Computed properties of In5Al2P5As2 (Imm2)

This crystal was derived from In5Ga2P5As2 (Imm2; itself made from InP by substitution) by replacing Ga by Al.

How was it computed?
r2SCAN: meta-GGA DFT (VASP), gave the structure
HSE06: hybrid DFT (VASP), at the r2SCAN geometry
PBEsol: plane-wave DFT (VASP), relaxed for itself

Computing times, on virtual CPUs of a shared AMD EPYC server
Method | k-points | One run
r2SCAN (VASP) | 6×6×6 | 2.8 min on 16 CPUs
PBEsol (VASP) | 6×6×6 | 2.7 min on 8 CPUs
HSE06 (VASP) | 3×3×3 | 7.5 min on 16 CPUs
One run is the wall time to compute the 14-atom cell from scratch, at fixed geometry with those k-points, plus any analysis of its bands, orbitals and charges, which differs between methods.

The formation energy's elemental references include orthorhombic P.

Where are the atoms?
The crystal is orthorhombic (Imm2). Its primitive cell in fractional coordinates:
a, b, c = 4.127, 4.118, 20.637 Å; α, β, γ = 95.73°, 84.26°, 90°
P 0.8938 0.6062 0.2124
P 0.1757 0.3243 0.6485
P 0.6025 0.8975 0.795
P 0.029 0.471 0.9421
P 0.4678 0.0322 0.0644
Al 0.9983 0.0017 0.0033
Al 0.863 0.137 0.274
As 0.3299 0.1701 0.3402
As 0.7514 0.7486 0.4971
In 0.4308 0.5692 0.1384
In 0.2904 0.7096 0.4191
In 0.7123 0.2877 0.5753
In 0.1391 0.8609 0.7219
In 0.5659 0.4341 0.8682

What does the calculation predict?
Band gap (eV): r2SCAN gives 1.19, HSE06 gives 1.54, PBEsol gives 0.70
Formation energy (eV/atom): r2SCAN gives −0.455, PBEsol gives −0.280
Volume per atom (Å³): r2SCAN gives 24.80, PBEsol gives 24.59
Harmonic-mean electron mass (m_e): r2SCAN gives 0.113
Harmonic-mean hole mass (m_e): r2SCAN gives 0.24

In r2SCAN the gap is direct; the valence edge is mainly As p and P p; the conduction edge is mainly In s and P s.

What is known of its stability?
At 0 K, the machine-learned potential SevenNet-0+D3(BJ) finds no imaginary vibration in a supercell of 56 atoms.